SnGe3P4 (C2/m)

SnGe3P4 was modelled from SiP (R-3m) by replacing Si by Ge, then replacing 25% of the Ge by Sn in an ordered pattern.

Method
We optimised the atoms and lattice with plane-wave r2SCAN+D3(BJ) in VASP, keeping the symmetry. We then ran the hybrid HSE06+D3(BJ) (VASP) on the result.

Computing times, on virtual CPUs of a shared Intel Xeon server
Method | k-points | One run
r2SCAN+D3(BJ) (VASP) | 5×5×5 | not given
r2SCAN+D3(BJ) (GPAW) | 5×5×5 | 9.3 min on 8 CPUs
HSE06+D3(BJ) (VASP) | 3×3×3 | not given
One run is the wall time to compute the 16-atom cell from scratch, at fixed geometry with those k-points, plus any analysis of its bands, orbitals and charges, which differs between methods.

The formation energy's elemental references include orthorhombic P.

Structure
data_SnGe3P4
_symmetry_space_group_name_H-M 'C2/m'
_symmetry_Int_Tables_number 12
_cell_length_a 12.812
_cell_length_b 7.394
_cell_length_c 8.823
_cell_angle_alpha 90
_cell_angle_beta 119.15
_cell_angle_gamma 90
loop_
_atom_site_label
_atom_site_fract_x
_atom_site_fract_y
_atom_site_fract_z
Sn1 0.3044 0 0.1623
Ge1 0.8077 0 0.1762
Ge2 0.0548 0.2522 0.1614
P1 0.5266 0 0.3028
P2 0.0178 0 0.2954
P3 0.2643 0.2593 0.3074

Sn has 1 Ge at 2.61 and 3 P at 2.49 Å.

Properties
Band gap (eV): r2SCAN+D3(BJ) gives 0.00, HSE06+D3(BJ) gives 0.21
Formation energy (eV/atom): r2SCAN+D3(BJ) gives 0.036
Volume per atom (Å³): r2SCAN+D3(BJ) gives 22.81

It has no band gap in r2SCAN+D3(BJ).

Stability
In r2SCAN+D3(BJ) it is unstable against its elements.